Crystal record: MgCdSc4Se8 (F-43m)

This crystal was derived from MgSc2Se4 (Fd-3m) by replacing 50% of the Mg by Zn in an ordered pattern, then replacing Zn by Cd.

How was it computed?
The geometry is from PBEsol (Quantum ESPRESSO, 45 Ry cutoff) under symmetry constraints. Single-point runs followed with the hybrid PBE0 (VASP) and r2SCAN (VASP). Values from the machine-learned potential PET-OMat-S follow a separate relaxation.

Computing times, on virtual CPUs of a shared server
Method | k-points | One run
PBEsol (Quantum ESPRESSO) | 4×4×4 | 3 min on 4 CPUs
r2SCAN (VASP) | 4×4×4 | not given
PBE0 (VASP) | 2×2×2 | not given
PET-OMat-S | n/a | under 1 s on 1 CPU
One run is the wall time to compute the 14-atom cell from scratch, at fixed geometry with those k-points, plus any analysis of its bands, orbitals and charges, which differs between methods.

Where are the atoms?
The crystal is cubic (F-43m). Its primitive cell in extended XYZ format, in Å:
14
Lattice="-3.9358 -3.9358 5.5661 -3.9358 3.9358 5.5661 -7.8716 0 0" pbc="T T T"
Cd -11.807 0 8.349
Mg -7.872 0 5.566
Sc -3.936 -1.956 4.166
Sc -3.936 1.956 4.166
Sc -5.892 0 1.4
Sc -1.98 0 1.4
Se -11.807 2.125 6.846
Se -11.807 -2.125 6.846
Se -9.682 0 9.852
Se -13.932 0 9.852
Se -7.872 -2.091 7.045
Se -7.872 2.091 7.045
Se -9.963 0 4.087
Se -5.78 0 4.087

Mg has 4 Se at 2.56 Å; Sc has 6 Se at 2.69 Å; Cd has 4 Se at 2.60 Å.

What does the calculation predict?
Property | Method and value
Band gap (eV) | PBEsol gives 0.63, PBE0 gives 2.37, r2SCAN gives 1.15
Formation energy (eV/atom) | PBEsol gives −1.476, PET-OMat-S gives −1.479
Volume per atom (Å³) | PBEsol gives 24.63, PET-OMat-S gives 25.77
Bulk modulus (GPa) | PET-OMat-S gives 57

In PBEsol the gap is direct; the valence edge is mainly Se p; the conduction edge is mainly Sc d.

What is known of its stability?
At 0 K, PET-OMat-S finds no imaginary vibration at the zone centre.